Relaxed structures: SnSiGe2

The amount of Sb in SnSiGe2 was varied, by putting it in place of one Ge atom in cells of 32, 16 and 8 atoms. In each cell the atoms and the lattice relaxed.

Sb substituting for Ge in SnSiGe2 (P-4m2), 6.25% Sb, relaxed in PBEsol (GPAW):
{"group": "Fmm2", "cell": {"a": 16.548, "b": 16.607, "c": 11.734}, "sites": [["Ge", "4a", 0, 0, 0.0123], ["Ge", "8b", 0.25, 0.25, 0.0124], ["Ge", "8c", 0, 0.2474, 0.0113], ["Ge", "8d", 0.2481, 0, 0.0145], ["Ge", "16e", 0.1251, 0.1271, 0.2359], ["Ge", "16e", 0.1264, 0.1255, 0.7399], ["Sb", "4a", 0, 0, 0.511], ["Si", "8c", 0, 0.1239, 0.1244], ["Si", "8c", 0, 0.1332, 0.6324], ["Si", "16e", 0.2499, 0.1258, 0.6244], ["Sn", "8d", 0.1243, 0, 0.8751], ["Sn", "8d", 0.1343, 0, 0.3659], ["Sn", "16e", 0.1255, 0.2498, 0.3759]]}

Sb substituting for Ge in SnSiGe2 (P-4m2), 12.5% Sb, relaxed in PBEsol (GPAW):
16
Lattice="0 8.3586 0 -8.3163 0 0 4.1582 4.1793 5.8955" pbc="T T T"
Sn -8.173 4.179 0.1
Sn -4.302 4.179 0.1
Ge -4.139 2.058 1.618
Ge -0.019 2.058 1.618
Ge -4.139 6.301 1.618
Ge -0.019 6.301 1.618
Si -6.237 2.213 2.87
Si -6.237 6.146 2.87
Si -2.079 2.099 2.951
Si -2.079 6.26 2.951
Ge -2.079 8.359 4.228
Ge -2.079 4.179 4.259
Ge 2.079 4.179 4.31
Sb 2.079 8.359 4.29
Sn -4.138 4.179 5.882
Sn -0.02 4.179 5.882

Sb substituting for Ge in SnSiGe2 (P-4m2), 25% Sb, relaxed in PBEsol (GPAW):
8
Lattice="-4.1181 4.4604 0 -4.1181 -4.4604 0 4.1181 0 5.7308" pbc="T T T"
Sn -8.118 0 0.105
Sn -4.237 0 0.105
Ge -4.118 -2.23 1.543
Ge -4.118 2.23 1.543
Si -2.059 -2.098 2.873
Si -2.059 2.098 2.873
Ge -2.059 0 4.082
Sb 2.059 0 4.067
